Relaxed structures: CrIr7

Biaxial strain was applied to CrIr7 in the (111) plane. Positive strain is tensile. The atoms and the rest of the lattice relaxed, so that the only stress is the imposed one.

CrIr7 (Fm-3m), spin-polarized, relaxed in LDA (our DFT code):
{"group": "Fm-3m", "cell": {"a": 7.565}, "sites": [["Cr", "4a", 0, 0, 0], ["Ir", "4b", 0, 0, 0.5], ["Ir", "24d", 0, 0.25, 0.25]]}

CrIr7 (Fm-3m), spin-polarized, relaxed in MS-PBEl (VASP):
{"group": "Fm-3m", "cell": {"a": 7.608}, "sites": [["Cr", "4a", 0, 0, 0], ["Ir", "4b", 0, 0, 0.5], ["Ir", "24d", 0, 0.25, 0.25]]}

CrIr7 (Fm-3m), spin-polarized, relaxed in HSE06 (our DFT code):
{"group": "Fm-3m", "cell": {"a": 7.635}, "sites": [["Cr", "4a", 0, 0, 0], ["Ir", "4b", 0, 0, 0.5], ["Ir", "24d", 0, 0.25, 0.25]]}

CrIr7 (Fm-3m), -1.5% biaxial strain in the (111) plane, spin-polarized, relaxed in PBEsol (VASP):
{"group": "R-3m", "cell": {"a": 5.307, "c": 13.288}, "sites": [["Cr", "3a", 0, 0, 0], ["Ir", "3b", 0, 0, 0.5], ["Ir", "9d", 0, 0.5, 0.5], ["Ir", "9e", 0, 0.5, 0]]}

CrIr7 (Fm-3m), -1.5% biaxial strain in the (111) plane, spin-polarized, relaxed in LDA (our DFT code):
{"group": "R-3m", "cell": {"a": 5.269, "c": 13.198}, "sites": [["Cr", "3a", 0, 0, 0], ["Ir", "3b", 0, 0, 0.5], ["Ir", "9d", 0, 0.5, 0.5], ["Ir", "9e", 0, 0.5, 0]]}

CrIr7 (Fm-3m), -1.5% biaxial strain in the (111) plane, spin-polarized, relaxed in r2SCAN (our DFT code) (doubtful):
{"group": "R-3m", "cell": {"a": 5.336, "c": 13.365}, "sites": [["Cr", "3a", 0, 0, 0], ["Ir", "3b", 0, 0, 0.5], ["Ir", "9d", 0, 0.5, 0.5], ["Ir", "9e", 0, 0.5, 0]]}

CrIr7 (Fm-3m), -1.5% biaxial strain in the (111) plane, spin-polarized, relaxed in HSE06 (our DFT code):
{"group": "R-3m", "cell": {"a": 5.318, "c": 13.337}, "sites": [["Cr", "3a", 0, 0, 0], ["Ir", "3b", 0, 0, 0.5], ["Ir", "9d", 0, 0.5, 0.5], ["Ir", "9e", 0, 0.5, 0]]}

CrIr7 (Fm-3m), +1.5% biaxial strain in the (111) plane, spin-polarized, relaxed in PBEsol (VASP):
{"group": "R-3m", "cell": {"a": 5.468, "c": 13.103}, "sites": [["Cr", "3a", 0, 0, 0], ["Ir", "3b", 0, 0, 0.5], ["Ir", "9d", 0, 0.5, 0.5], ["Ir", "9e", 0, 0.5, 0]]}

CrIr7 (Fm-3m), +1.5% biaxial strain in the (111) plane, spin-polarized, relaxed in LDA (our DFT code) (doubtful):
{"group": "R-3m", "cell": {"a": 5.43, "c": 13.009}, "sites": [["Cr", "3a", 0, 0, 0], ["Ir", "3b", 0, 0, 0.5], ["Ir", "9d", 0, 0.5, 0.5], ["Ir", "9e", 0, 0.5, 0]]}

CrIr7 (Fm-3m), +1.5% biaxial strain in the (111) plane, spin-polarized, relaxed in r2SCAN (our DFT code):
{"group": "R-3m", "cell": {"a": 5.499, "c": 13.176}, "sites": [["Cr", "3a", 0, 0, 0], ["Ir", "3b", 0, 0, 0.5], ["Ir", "9d", 0, 0.5, 0.5], ["Ir", "9e", 0, 0.5, 0]]}

CrIr7 (Fm-3m), +1.5% biaxial strain in the (111) plane, spin-polarized, relaxed in HSE06 (our DFT code):
{"group": "R-3m", "cell": {"a": 5.48, "c": 13.124}, "sites": [["Cr", "3a", 0, 0, 0], ["Ir", "3b", 0, 0, 0.5], ["Ir", "9d", 0, 0.5, 0.5], ["Ir", "9e", 0, 0.5, 0]]}

CrIr7 (Fm-3m), +3% biaxial strain in the (111) plane, spin-polarized, relaxed in PBEsol (VASP):
{"group": "R-3m", "cell": {"a": 5.549, "c": 13.009}, "sites": [["Cr", "3a", 0, 0, 0], ["Ir", "3b", 0, 0, 0.5], ["Ir", "9d", 0, 0.5, 0.5], ["Ir", "9e", 0, 0.5, 0]]}

CrIr7 (Fm-3m), +3% biaxial strain in the (111) plane, spin-polarized, relaxed in LDA (our DFT code):
{"group": "R-3m", "cell": {"a": 5.51, "c": 12.917}, "sites": [["Cr", "3a", 0, 0, 0], ["Ir", "3b", 0, 0, 0.5], ["Ir", "9d", 0, 0.5, 0.5], ["Ir", "9e", 0, 0.5, 0]]}

CrIr7 (Fm-3m), +3% biaxial strain in the (111) plane, spin-polarized, relaxed in MS-PBEl (VASP):
{"group": "R-3m", "cell": {"a": 5.541, "c": 12.992}, "sites": [["Cr", "3a", 0, 0, 0], ["Ir", "3b", 0, 0, 0.5], ["Ir", "9d", 0, 0.5, 0.5], ["Ir", "9e", 0, 0.5, 0]]}

CrIr7 (Fm-3m), +3% biaxial strain in the (111) plane, spin-polarized, relaxed in r2SCAN (our DFT code):
{"group": "R-3m", "cell": {"a": 5.58, "c": 13.08}, "sites": [["Cr", "3a", 0, 0, 0], ["Ir", "3b", 0, 0, 0.5], ["Ir", "9d", 0, 0.5, 0.5], ["Ir", "9e", 0, 0.5, 0]]}

CrIr7 (Fm-3m), +3% biaxial strain in the (111) plane, spin-polarized, relaxed in HSE06 (our DFT code):
{"group": "R-3m", "cell": {"a": 5.561, "c": 13.026}, "sites": [["Cr", "3a", 0, 0, 0], ["Ir", "3b", 0, 0, 0.5], ["Ir", "9d", 0, 0.5, 0.5], ["Ir", "9e", 0, 0.5, 0]]}

CrIr7 (Fm-3m), +3% biaxial strain in the (111) plane, other dimensions held, spin-polarized, relaxed in PBEsol (VASP):
{"group": "R-3m", "cell": {"a": 5.549, "c": 13.197}, "sites": [["Cr", "3a", 0, 0, 0], ["Ir", "3b", 0, 0, 0.5], ["Ir", "9d", 0, 0.5, 0.5], ["Ir", "9e", 0, 0.5, 0]]}

CrIr7 (Fm-3m), +3% biaxial strain in the (111) plane, other dimensions held, spin-polarized, relaxed in LDA (our DFT code):
{"group": "R-3m", "cell": {"a": 5.51, "c": 13.104}, "sites": [["Cr", "3a", 0, 0, 0], ["Ir", "3b", 0, 0, 0.5], ["Ir", "9d", 0, 0.5, 0.5], ["Ir", "9e", 0, 0.5, 0]]}

CrIr7 (Fm-3m), +3% biaxial strain in the (111) plane, other dimensions held, spin-polarized, relaxed in r2SCAN (our DFT code):
{"group": "R-3m", "cell": {"a": 5.58, "c": 13.271}, "sites": [["Cr", "3a", 0, 0, 0], ["Ir", "3b", 0, 0, 0.5], ["Ir", "9d", 0, 0.5, 0.5], ["Ir", "9e", 0, 0.5, 0]]}

CrIr7 (Fm-3m), +3% biaxial strain in the (111) plane, other dimensions held, spin-polarized, relaxed in HSE06 (our DFT code):
{"group": "R-3m", "cell": {"a": 5.561, "c": 13.224}, "sites": [["Cr", "3a", 0, 0, 0], ["Ir", "3b", 0, 0, 0.5], ["Ir", "9d", 0, 0.5, 0.5], ["Ir", "9e", 0, 0.5, 0]]}
